Relaxed structures: La3YSb4

One point defect at a time was put into La3YSb4: Sb vacancy (next to 4 La and 2 Y); La vacancy (site 1 of 2); He interstitial. The perfect cell has 32 atoms. Its lattice was held, and the atoms relaxed.

A neutral Sb vacancy (next to 4 La and 2 Y) in La3YSb4 (Cmmm), 32-atom cell, relaxed in r2SCAN:
{"group": "Fmm2", "cell": {"a": 9.167, "b": 25.903, "c": 18.313}, "sites": [["La", "8b", 0.25, 0.25, 0.4998], ["La", "8c", 0, 0.1253, 0.6251], ["La", "8c", 0, 0.1254, 0.8758], ["La", "8c", 0, 0.1256, 0.3746], ["La", "8c", 0, 0.1257, 0.1256], ["La", "8d", 0.2424, 0, 0.7526], ["Sb", "4a", 0, 0, 0.3765], ["Sb", "4a", 0, 0, 0.6204], ["Sb", "4a", 0, 0, 0.881], ["Sb", "8c", 0, 0.2487, 0.1294], ["Sb", "8c", 0, 0.2499, 0.8707], ["Sb", "16e", 0.2489, 0.1215, 0.0009], ["Sb", "16e", 0.2493, 0.1263, 0.2498], ["Y", "8b", 0.25, 0.25, 0.2502], ["Y", "8d", 0.2388, 0, 0.4957]]}

A neutral Sb vacancy (next to 4 La and 2 Y) in La3YSb4 (Cmmm), 32-atom cell, relaxed in PBEsol:
{"group": "Fmm2", "cell": {"a": 9.017, "b": 25.478, "c": 18.011}, "sites": [["La", "8b", 0.25, 0.25, 0.0003], ["La", "8c", 0, 0.1253, 0.3748], ["La", "8c", 0, 0.1254, 0.1241], ["La", "8c", 0, 0.1256, 0.6254], ["La", "8c", 0, 0.1261, 0.8742], ["La", "8d", 0.2412, 0, 0.2473], ["Sb", "4a", 0, 0, 0.1186], ["Sb", "4a", 0, 0, 0.3798], ["Sb", "4a", 0, 0, 0.6245], ["Sb", "8c", 0, 0.2487, 0.8706], ["Sb", "8c", 0, 0.2499, 0.1293], ["Sb", "16e", 0.2488, 0.1216, 0.999], ["Sb", "16e", 0.2494, 0.1263, 0.7501], ["Y", "8b", 0.25, 0.25, 0.2496], ["Y", "8d", 0.2374, 0, 0.505]]}

A neutral La vacancy (site 1 of 2) in La3YSb4 (Cmmm), 32-atom cell, relaxed in r2SCAN:
{"group": "Fmmm", "cell": {"a": 9.167, "b": 18.313, "c": 25.903}, "sites": [["La", "4b", 0, 0, 0.5], ["La", "8c", 0, 0.25, 0.25], ["La", "32p", 0.2469, 0.1239, 0.1241], ["Sb", "8i", 0, 0, 0.1311], ["Sb", "8i", 0, 0, 0.3733], ["Sb", "16k", 0.25, 0.1209, 0.25], ["Sb", "16m", 0, 0.2496, 0.377], ["Sb", "16o", 0.2444, 0.1321, 0.5], ["Y", "8h", 0, 0.2465, 0], ["Y", "8i", 0, 0, 0.2508]]}

A neutral La vacancy (site 1 of 2) in La3YSb4 (Cmmm), 32-atom cell, relaxed in PBEsol:
{"group": "Fmmm", "cell": {"a": 9.017, "b": 18.011, "c": 25.478}, "sites": [["La", "4b", 0, 0, 0.5], ["La", "8c", 0, 0.25, 0.25], ["La", "32p", 0.2473, 0.1241, 0.1244], ["Sb", "8i", 0, 0, 0.1298], ["Sb", "8i", 0, 0, 0.3732], ["Sb", "16k", 0.25, 0.1208, 0.25], ["Sb", "16m", 0, 0.2496, 0.3771], ["Sb", "16o", 0.2476, 0.1313, 0.5], ["Y", "8h", 0, 0.2477, 0], ["Y", "8i", 0, 0, 0.2506]]}

A neutral He interstitial in La3YSb4 (Cmmm), 32-atom cell, relaxed in r2SCAN:
{"group": "Fmm2", "cell": {"a": 9.167, "b": 18.313, "c": 25.903}, "sites": [["He", "4a", 0, 0, 0.1897], ["La", "8b", 0.25, 0.25, 0.4999], ["La", "8c", 0, 0.125, 0.8751], ["La", "8c", 0, 0.1252, 0.6246], ["La", "8c", 0, 0.1253, 0.3752], ["La", "8c", 0, 0.1255, 0.1246], ["La", "8d", 0.2486, 0, 0.7502], ["Sb", "8b", 0.25, 0.25, 0.1272], ["Sb", "8b", 0.25, 0.25, 0.3732], ["Sb", "8c", 0, 0.1207, 0.9999], ["Sb", "8c", 0, 0.1209, 0.4997], ["Sb", "8c", 0, 0.1286, 0.75], ["Sb", "8c", 0, 0.133, 0.2513], ["Sb", "8d", 0.2455, 0, 0.6207], ["Sb", "8d", 0.2499, 0, 0.8767], ["Y", "8b", 0.25, 0.25, 0.2506], ["Y", "8d", 0.2493, 0, 0.4993]]}

A neutral He interstitial in La3YSb4 (Cmmm), 32-atom cell, relaxed in PBEsol:
{"group": "Fmm2", "cell": {"a": 9.017, "b": 18.011, "c": 25.478}, "sites": [["He", "4a", 0, 0, 0.1897], ["La", "8b", 0.25, 0.25, 0.0001], ["La", "8c", 0, 0.125, 0.8751], ["La", "8c", 0, 0.1253, 0.3753], ["La", "8c", 0, 0.1253, 0.1247], ["La", "8c", 0, 0.1254, 0.6247], ["La", "8d", 0.2488, 0, 0.75], ["Sb", "8b", 0.25, 0.25, 0.1273], ["Sb", "8b", 0.25, 0.25, 0.3732], ["Sb", "8c", 0, 0.1207, 0.9999], ["Sb", "8c", 0, 0.1209, 0.4998], ["Sb", "8c", 0, 0.1287, 0.75], ["Sb", "8c", 0, 0.1331, 0.2514], ["Sb", "8d", 0.2451, 0, 0.6205], ["Sb", "8d", 0.2499, 0, 0.8766], ["Y", "8b", 0.25, 0.25, 0.2507], ["Y", "8d", 0.2494, 0, 0.4991]]}
